Relaxed structures: PbZnSnSe4

A uniaxial stress strained PbZnSnSe4 along [001]. Positive strain is tensile. The atoms and the rest of the lattice relaxed, so that the only stress is the imposed one.

PbZnSnSe4 (I-4), -2% uniaxial strain along [001], relaxed in r2SCAN (our DFT code):
{"group": "I-4", "cell": {"a": 5.711, "c": 13.381}, "sites": [["Pb", "2d", 0, 0.5, 0.75], ["Se", "8g", 0.2118, 0.2783, 0.1114], ["Sn", "2b", 0, 0, 0.5], ["Zn", "2a", 0, 0, 0]]}

PbZnSnSe4 (I-4), -2% uniaxial strain along [001], relaxed in PBEsol (VASP):
{"group": "I-4", "cell": {"a": 5.67, "c": 13.095}, "sites": [["Pb", "2d", 0, 0.5, 0.75], ["Se", "8g", 0.204, 0.2837, 0.1142], ["Sn", "2b", 0, 0, 0.5], ["Zn", "2a", 0, 0, 0]]}

PbZnSnSe4 (I-4), -1% uniaxial strain along [001], relaxed in r2SCAN (our DFT code):
{"group": "I-4", "cell": {"a": 5.697, "c": 13.518}, "sites": [["Pb", "2d", 0, 0.5, 0.75], ["Se", "8g", 0.213, 0.2768, 0.1108], ["Sn", "2b", 0, 0, 0.5], ["Zn", "2a", 0, 0, 0]]}

PbZnSnSe4 (I-4), -1% uniaxial strain along [001], relaxed in PBEsol (VASP):
{"group": "I-4", "cell": {"a": 5.656, "c": 13.228}, "sites": [["Pb", "2d", 0, 0.5, 0.75], ["Se", "8g", 0.2051, 0.2824, 0.1136], ["Sn", "2b", 0, 0, 0.5], ["Zn", "2a", 0, 0, 0]]}

PbZnSnSe4 (I-4), +1% uniaxial strain along [001], relaxed in r2SCAN (our DFT code):
{"group": "I-4", "cell": {"a": 5.668, "c": 13.791}, "sites": [["Pb", "2d", 0, 0.5, 0.75], ["Se", "8g", 0.2153, 0.2741, 0.1097], ["Sn", "2b", 0, 0, 0.5], ["Zn", "2a", 0, 0, 0]]}

PbZnSnSe4 (I-4), +1% uniaxial strain along [001], relaxed in PBEsol (VASP):
{"group": "I-4", "cell": {"a": 5.628, "c": 13.495}, "sites": [["Pb", "2d", 0, 0.5, 0.75], ["Se", "8g", 0.2074, 0.2796, 0.1124], ["Sn", "2b", 0, 0, 0.5], ["Zn", "2a", 0, 0, 0]]}

PbZnSnSe4 (I-4), +2% uniaxial strain along [001], relaxed in r2SCAN (our DFT code):
{"group": "I-4", "cell": {"a": 5.654, "c": 13.927}, "sites": [["Pb", "2d", 0, 0.5, 0.75], ["Se", "8g", 0.2165, 0.2727, 0.1091], ["Sn", "2b", 0, 0, 0.5], ["Zn", "2a", 0, 0, 0]]}

PbZnSnSe4 (I-4), +2% uniaxial strain along [001], relaxed in PBEsol (VASP):
{"group": "I-4", "cell": {"a": 5.614, "c": 13.629}, "sites": [["Pb", "2d", 0, 0.5, 0.75], ["Se", "8g", 0.2085, 0.2783, 0.1118], ["Sn", "2b", 0, 0, 0.5], ["Zn", "2a", 0, 0, 0]]}

PbZnSnSe4 (I-4), +2% uniaxial strain along [001], other dimensions held, relaxed in r2SCAN (our DFT code):
{"group": "I-4", "cell": {"a": 5.682, "c": 13.927}, "sites": [["Pb", "2d", 0, 0.5, 0.75], ["Se", "8g", 0.2175, 0.2722, 0.1088], ["Sn", "2b", 0, 0, 0.5], ["Zn", "2a", 0, 0, 0]]}

PbZnSnSe4 (I-4), +2% uniaxial strain along [001], other dimensions held, relaxed in PBEsol (VASP):
{"group": "I-4", "cell": {"a": 5.642, "c": 13.629}, "sites": [["Pb", "2d", 0, 0.5, 0.75], ["Se", "8g", 0.2096, 0.2777, 0.1115], ["Sn", "2b", 0, 0, 0.5], ["Zn", "2a", 0, 0, 0]]}
